Relaxed structures: LiScBiNbO6

In LiScBiNbO6, every Sc atom was replaced by Al or Fe. Each began in the structure of LiScBiNbO6, and the atoms and the lattice relaxed within its symmetry.

LiFeBiNbO6 (Pm), held on the lattice of LiScBiNbO6, spin-polarized, relaxed in PBEsol (VASP):
{"group": "Pm", "cell": {"a": 4.216, "b": 3.925, "c": 8.04, "beta": 91.5}, "sites": [["Bi", "1a", 0.1181, 0, 0.9523], ["Fe", "1b", 0.5525, 0.5, 0.738], ["Li", "1a", 0.3523, 0, 0.5046], ["Nb", "1b", 0.5472, 0.5, 0.257], ["O", "1a", 0.4615, 0, 0.253], ["O", "1a", 0.4674, 0, 0.7594], ["O", "1b", 0.4423, 0.5, 0.0092], ["O", "1b", 0.4823, 0.5, 0.4971], ["O", "1b", 0.9729, 0.5, 0.2439], ["O", "1b", 0.984, 0.5, 0.7855]]}
